Relaxed structures: La2GaAl5

In La2GaAl5, one Ga atom in 4 was replaced by Si, Cd or Pb. All runs used one cell of 32 atoms, in which the atoms and the lattice relaxed.

La2GaAl5 (Amm2), relaxed in vdW-DF3-opt2 (Quantum ESPRESSO):
{"group": "Amm2", "cell": {"a": 4.56, "b": 6.625, "c": 11.596}, "sites": [["Al", "2b", 0.5, 0, 0.8069], ["Al", "4d", 0, 0.2085, 0.7353], ["Al", "4e", 0.5, 0.2092, 0.5998], ["Ga", "2a", 0, 0, 0.5271], ["La", "2a", 0, 0, 0.9996], ["La", "2b", 0.5, 0, 0.3368]]}

La2GaAl5 (Amm2), relaxed in r2SCAN+SOC (our DFT code):
{"group": "Amm2", "cell": {"a": 4.542, "b": 6.7, "c": 11.699}, "sites": [["Al", "2b", 0.5, 0, 0.8048], ["Al", "4d", 0, 0.2041, 0.7339], ["Al", "4e", 0.5, 0.2048, 0.6008], ["Ga", "2a", 0, 0, 0.53], ["La", "2a", 0, 0, 0], ["La", "2b", 0.5, 0, 0.3363]]}

Si substituting for Ga in La2GaAl5 (Amm2), 1 in 4, relaxed in r2SCAN (our DFT code):
{"group": "Cmm2", "cell": {"a": 9.116, "b": 13.343, "c": 11.642}, "sites": [["Al", "4c", 0.25, 0.25, 0.305], ["Al", "4d", 0.2488, 0.5, 0.8044], ["Al", "4e", 0, 0.1012, 0.7325], ["Al", "4e", 0, 0.1495, 0.2324], ["Al", "4e", 0, 0.3543, 0.2351], ["Al", "4e", 0, 0.3979, 0.7337], ["Al", "8f", 0.2484, 0.3979, 0.6006], ["Al", "8f", 0.2496, 0.3528, 0.1004], ["Ga", "2b", 0, 0.5, 0.5288], ["Ga", "4e", 0, 0.2508, 0.0292], ["La", "2a", 0, 0, 0.9992], ["La", "2b", 0, 0.5, 0.9993], ["La", "4c", 0.25, 0.25, 0.8344], ["La", "4d", 0.245, 0, 0.3387], ["La", "4e", 0, 0.248, 0.5002], ["Si", "2a", 0, 0, 0.5398]]}

Si substituting for Ga in La2GaAl5 (Amm2), 1 in 4, relaxed in PBEsol (our DFT code):
{"group": "Cmm2", "cell": {"a": 9.142, "b": 13.066, "c": 11.45}, "sites": [["Al", "4c", 0.25, 0.25, 0.3077], ["Al", "4d", 0.2489, 0.5, 0.8071], ["Al", "4e", 0, 0.1041, 0.7342], ["Al", "4e", 0, 0.1472, 0.2335], ["Al", "4e", 0, 0.3581, 0.237], ["Al", "4e", 0, 0.3951, 0.7349], ["Al", "8f", 0.2484, 0.395, 0.5989], ["Al", "8f", 0.2495, 0.3559, 0.0988], ["Ga", "2b", 0, 0.5, 0.5258], ["Ga", "4e", 0, 0.251, 0.0267], ["La", "2a", 0, 0, 0.9986], ["La", "2b", 0, 0.5, 0.9984], ["La", "4c", 0.25, 0.25, 0.8353], ["La", "4d", 0.2438, 0, 0.3395], ["La", "4e", 0, 0.2477, 0.4993], ["Si", "2a", 0, 0, 0.5378]]}

Si substituting for Ga in La2GaAl5 (Amm2), 1 in 4, relaxed in vdW-DF3-opt2 (Quantum ESPRESSO):
{"group": "Cmm2", "cell": {"a": 9.17, "b": 13.184, "c": 11.529}, "sites": [["Al", "4c", 0.25, 0.25, 0.3071], ["Al", "4d", 0.2488, 0.5, 0.8065], ["Al", "4e", 0, 0.1034, 0.7339], ["Al", "4e", 0, 0.1477, 0.2335], ["Al", "4e", 0, 0.3571, 0.2368], ["Al", "4e", 0, 0.3959, 0.7348], ["Al", "8f", 0.2482, 0.3957, 0.5995], ["Al", "8f", 0.2495, 0.3551, 0.0994], ["Ga", "2b", 0, 0.5, 0.5254], ["Ga", "4e", 0, 0.2509, 0.0262], ["La", "2a", 0, 0, 0.9988], ["La", "2b", 0, 0.5, 0.9988], ["La", "4c", 0.25, 0.25, 0.8349], ["La", "4d", 0.244, 0, 0.3392], ["La", "4e", 0, 0.2478, 0.4997], ["Si", "2a", 0, 0, 0.5379]]}

Si substituting for Ga in La2GaAl5 (Amm2), 1 in 4, relaxed in r2SCAN+SOC (our DFT code):
{"group": "Cmm2", "cell": {"a": 9.115, "b": 13.343, "c": 11.639}, "sites": [["Al", "4c", 0.25, 0.25, 0.305], ["Al", "4d", 0.2488, 0.5, 0.8045], ["Al", "4e", 0, 0.1013, 0.7325], ["Al", "4e", 0, 0.1495, 0.2325], ["Al", "4e", 0, 0.3543, 0.2351], ["Al", "4e", 0, 0.398, 0.7337], ["Al", "8f", 0.2484, 0.3979, 0.6006], ["Al", "8f", 0.2496, 0.3528, 0.1004], ["Ga", "2b", 0, 0.5, 0.5289], ["Ga", "4e", 0, 0.2508, 0.0293], ["La", "2a", 0, 0, 0.9992], ["La", "2b", 0, 0.5, 0.9993], ["La", "4c", 0.25, 0.25, 0.8343], ["La", "4d", 0.245, 0, 0.3387], ["La", "4e", 0, 0.248, 0.5002], ["Si", "2a", 0, 0, 0.5397]]}

Si substituting for Ga in La2GaAl5 (Amm2), 1 in 4, relaxed in HSE06 (our DFT code):
{"group": "Cmm2", "cell": {"a": 9.165, "b": 13.261, "c": 11.57}, "sites": [["Al", "4c", 0.25, 0.25, 0.3062], ["Al", "4d", 0.2487, 0.5, 0.8053], ["Al", "4e", 0, 0.1021, 0.7332], ["Al", "4e", 0, 0.1488, 0.2331], ["Al", "4e", 0, 0.3561, 0.2363], ["Al", "4e", 0, 0.397, 0.7344], ["Al", "8f", 0.2482, 0.3971, 0.6], ["Al", "8f", 0.2495, 0.3541, 0.0997], ["Ga", "2b", 0, 0.5, 0.5273], ["Ga", "4e", 0, 0.251, 0.0277], ["La", "2a", 0, 0, 0.999], ["La", "2b", 0, 0.5, 0.9989], ["La", "4c", 0.25, 0.25, 0.8339], ["La", "4d", 0.2438, 0, 0.3389], ["La", "4e", 0, 0.2477, 0.5001], ["Si", "2a", 0, 0, 0.5395]]}

Cd substituting for Ga in La2GaAl5 (Amm2), 1 in 4, relaxed in r2SCAN (our DFT code):
{"group": "Cmm2", "cell": {"a": 9.128, "b": 13.474, "c": 11.696}, "sites": [["Al", "4c", 0.25, 0.25, 0.3051], ["Al", "4d", 0.2492, 0, 0.8046], ["Al", "4e", 0, 0.1028, 0.7367], ["Al", "4e", 0, 0.1444, 0.2375], ["Al", "4e", 0, 0.3478, 0.2323], ["Al", "4e", 0, 0.3983, 0.7349], ["Al", "8f", 0.2492, 0.1483, 0.1008], ["Al", "8f", 0.2492, 0.3976, 0.6017], ["Cd", "2a", 0, 0, 0.5185], ["Ga", "2b", 0, 0.5, 0.5318], ["Ga", "4e", 0, 0.2485, 0.0293], ["La", "2a", 0, 0, 0.0003], ["La", "2b", 0, 0.5, 0.001], ["La", "4c", 0.25, 0.25, 0.8367], ["La", "4d", 0.2402, 0.5, 0.3319], ["La", "4e", 0, 0.2534, 0.5012]]}

Cd substituting for Ga in La2GaAl5 (Amm2), 1 in 4, relaxed in PBEsol (our DFT code):
{"group": "Cmm2", "cell": {"a": 9.133, "b": 13.217, "c": 11.508}, "sites": [["Al", "4c", 0.25, 0.25, 0.3078], ["Al", "4d", 0.2495, 0, 0.8074], ["Al", "4e", 0, 0.106, 0.7382], ["Al", "4e", 0, 0.1407, 0.2394], ["Al", "4e", 0, 0.35, 0.2336], ["Al", "4e", 0, 0.3955, 0.7367], ["Al", "8f", 0.2491, 0.1455, 0.0989], ["Al", "8f", 0.2494, 0.3948, 0.5999], ["Cd", "2a", 0, 0, 0.5168], ["Ga", "2b", 0, 0.5, 0.53], ["Ga", "4e", 0, 0.2485, 0.0265], ["La", "2a", 0, 0, 0.9994], ["La", "2b", 0, 0.5, 0.0004], ["La", "4c", 0.25, 0.25, 0.837], ["La", "4d", 0.2396, 0.5, 0.333], ["La", "4e", 0, 0.2535, 0.5005]]}

Cd substituting for Ga in La2GaAl5 (Amm2), 1 in 4, relaxed in vdW-DF3-opt2 (Quantum ESPRESSO):
{"group": "Cmm2", "cell": {"a": 9.158, "b": 13.33, "c": 11.591}, "sites": [["Al", "4c", 0.25, 0.25, 0.3072], ["Al", "4d", 0.2494, 0, 0.8068], ["Al", "4e", 0, 0.1053, 0.7382], ["Al", "4e", 0, 0.1416, 0.2392], ["Al", "4e", 0, 0.3494, 0.2334], ["Al", "4e", 0, 0.3961, 0.7364], ["Al", "8f", 0.2491, 0.1462, 0.0996], ["Al", "8f", 0.2494, 0.3955, 0.6006], ["Cd", "2a", 0, 0, 0.5159], ["Ga", "2b", 0, 0.5, 0.5292], ["Ga", "4e", 0, 0.2486, 0.0261], ["La", "2a", 0, 0, 0.9999], ["La", "2b", 0, 0.5, 0.0008], ["La", "4c", 0.25, 0.25, 0.8369], ["La", "4d", 0.2395, 0.5, 0.3325], ["La", "4e", 0, 0.2534, 0.5009]]}

Cd substituting for Ga in La2GaAl5 (Amm2), 1 in 4, relaxed in r2SCAN+SOC (our DFT code):
{"group": "Cmm2", "cell": {"a": 9.127, "b": 13.474, "c": 11.697}, "sites": [["Al", "4c", 0.25, 0.25, 0.305], ["Al", "4d", 0.2491, 0, 0.8046], ["Al", "4e", 0, 0.1028, 0.7367], ["Al", "4e", 0, 0.1444, 0.2374], ["Al", "4e", 0, 0.3479, 0.2323], ["Al", "4e", 0, 0.3984, 0.7349], ["Al", "8f", 0.2492, 0.1483, 0.1007], ["Al", "8f", 0.2493, 0.3976, 0.6018], ["Cd", "2a", 0, 0, 0.5187], ["Ga", "2b", 0, 0.5, 0.5319], ["Ga", "4e", 0, 0.2485, 0.0294], ["La", "2a", 0, 0, 0.0004], ["La", "2b", 0, 0.5, 0.001], ["La", "4c", 0.25, 0.25, 0.8367], ["La", "4d", 0.2403, 0.5, 0.332], ["La", "4e", 0, 0.2534, 0.5011]]}

Cd substituting for Ga in La2GaAl5 (Amm2), 1 in 4, relaxed in HSE06 (our DFT code):
{"group": "Cmm2", "cell": {"a": 9.163, "b": 13.411, "c": 11.641}, "sites": [["Al", "4c", 0.25, 0.25, 0.3061], ["Al", "4d", 0.2491, 0, 0.8056], ["Al", "4e", 0, 0.1042, 0.7377], ["Al", "4e", 0, 0.1429, 0.2387], ["Al", "4e", 0, 0.3485, 0.2331], ["Al", "4e", 0, 0.3972, 0.7358], ["Al", "8f", 0.2492, 0.1473, 0.1001], ["Al", "8f", 0.2494, 0.3966, 0.6011], ["Cd", "2a", 0, 0, 0.5168], ["Ga", "2b", 0, 0.5, 0.5308], ["Ga", "4e", 0, 0.2485, 0.0278], ["La", "2a", 0, 0, 0.0001], ["La", "2b", 0, 0.5, 0.0008], ["La", "4c", 0.25, 0.25, 0.8365], ["La", "4d", 0.2395, 0.5, 0.3318], ["La", "4e", 0, 0.2536, 0.5011]]}

Pb substituting for Ga in La2GaAl5 (Amm2), 1 in 4, relaxed in r2SCAN (our DFT code):
{"group": "Cmm2", "cell": {"a": 9.168, "b": 13.483, "c": 11.686}, "sites": [["Al", "4c", 0.25, 0.25, 0.3041], ["Al", "4d", 0.2498, 0, 0.8066], ["Al", "4e", 0, 0.1035, 0.7383], ["Al", "4e", 0, 0.1468, 0.2329], ["Al", "4e", 0, 0.3483, 0.2316], ["Al", "4e", 0, 0.3985, 0.7382], ["Al", "8f", 0.2432, 0.3957, 0.6053], ["Al", "8f", 0.25, 0.1485, 0.0993], ["Ga", "2b", 0, 0.5, 0.532], ["Ga", "4e", 0, 0.249, 0.0283], ["La", "2a", 0, 0, 0.0013], ["La", "2b", 0, 0.5, 0.0018], ["La", "4c", 0.25, 0.25, 0.8357], ["La", "4d", 0.2402, 0.5, 0.3298], ["La", "4e", 0, 0.2519, 0.5009], ["Pb", "2a", 0, 0, 0.5156]]}

Pb substituting for Ga in La2GaAl5 (Amm2), 1 in 4, relaxed in PBEsol (our DFT code):
{"group": "Cmm2", "cell": {"a": 9.219, "b": 13.188, "c": 11.476}, "sites": [["Al", "4c", 0.25, 0.25, 0.307], ["Al", "4d", 0.2499, 0, 0.8092], ["Al", "4e", 0, 0.1067, 0.7403], ["Al", "4e", 0, 0.1434, 0.2346], ["Al", "4e", 0, 0.3505, 0.2328], ["Al", "4e", 0, 0.3956, 0.7394], ["Al", "8f", 0.2434, 0.3927, 0.6032], ["Al", "8f", 0.2499, 0.1455, 0.0977], ["Ga", "2b", 0, 0.5, 0.5299], ["Ga", "4e", 0, 0.2489, 0.0256], ["La", "2a", 0, 0, 0.0003], ["La", "2b", 0, 0.5, 0.0009], ["La", "4c", 0.25, 0.25, 0.8364], ["La", "4d", 0.2397, 0.5, 0.3313], ["La", "4e", 0, 0.2518, 0.4998], ["Pb", "2a", 0, 0, 0.5146]]}

Pb substituting for Ga in La2GaAl5 (Amm2), 1 in 4, relaxed in vdW-DF3-opt2 (Quantum ESPRESSO):
{"group": "Cmm2", "cell": {"a": 9.251, "b": 13.293, "c": 11.563}, "sites": [["Al", "4c", 0.25, 0.25, 0.3063], ["Al", "4d", 0.2499, 0, 0.8085], ["Al", "4e", 0, 0.106, 0.7399], ["Al", "4e", 0, 0.144, 0.2345], ["Al", "4e", 0, 0.3499, 0.2326], ["Al", "4e", 0, 0.3962, 0.7391], ["Al", "8f", 0.2434, 0.3933, 0.604], ["Al", "8f", 0.2499, 0.1462, 0.0985], ["Ga", "2b", 0, 0.5, 0.5292], ["Ga", "4e", 0, 0.2489, 0.0255], ["La", "2a", 0, 0, 0.0005], ["La", "2b", 0, 0.5, 0.001], ["La", "4c", 0.25, 0.25, 0.8365], ["La", "4d", 0.2392, 0.5, 0.3309], ["La", "4e", 0, 0.2519, 0.5], ["Pb", "2a", 0, 0, 0.5143]]}

Pb substituting for Ga in La2GaAl5 (Amm2), 1 in 4, relaxed in r2SCAN+SOC (our DFT code):
{"group": "Cmm2", "cell": {"a": 9.173, "b": 13.475, "c": 11.681}, "sites": [["Al", "4c", 0.25, 0.25, 0.3041], ["Al", "4d", 0.2498, 0, 0.8065], ["Al", "4e", 0, 0.1035, 0.7384], ["Al", "4e", 0, 0.1469, 0.2328], ["Al", "4e", 0, 0.3485, 0.2317], ["Al", "4e", 0, 0.3985, 0.7381], ["Al", "8f", 0.2431, 0.3957, 0.6053], ["Al", "8f", 0.25, 0.3516, 0.0993], ["Ga", "2b", 0, 0.5, 0.5321], ["Ga", "4e", 0, 0.2491, 0.0282], ["La", "2a", 0, 0, 0.0012], ["La", "2b", 0, 0.5, 0.0017], ["La", "4c", 0.25, 0.25, 0.8356], ["La", "4d", 0.2406, 0.5, 0.3301], ["La", "4e", 0, 0.2518, 0.5008], ["Pb", "2a", 0, 0, 0.5161]]}

Pb substituting for Ga in La2GaAl5 (Amm2), 1 in 4, relaxed in HSE06 (our DFT code):
{"group": "Cmm2", "cell": {"a": 9.229, "b": 13.38, "c": 11.615}, "sites": [["Al", "4c", 0.25, 0.25, 0.305], ["Al", "4d", 0.2499, 0, 0.8074], ["Al", "4e", 0, 0.1048, 0.7393], ["Al", "4e", 0, 0.1457, 0.2335], ["Al", "4e", 0, 0.3496, 0.2325], ["Al", "4e", 0, 0.3974, 0.7386], ["Al", "8f", 0.2434, 0.3946, 0.6045], ["Al", "8f", 0.2499, 0.3527, 0.0987], ["Ga", "2b", 0, 0.5, 0.5308], ["Ga", "4e", 0, 0.2491, 0.027], ["La", "2a", 0, 0, 0.0008], ["La", "2b", 0, 0.5, 0.0012], ["La", "4c", 0.25, 0.25, 0.8355], ["La", "4d", 0.2408, 0.5, 0.3305], ["La", "4e", 0, 0.2518, 0.5003], ["Pb", "2a", 0, 0, 0.5166]]}
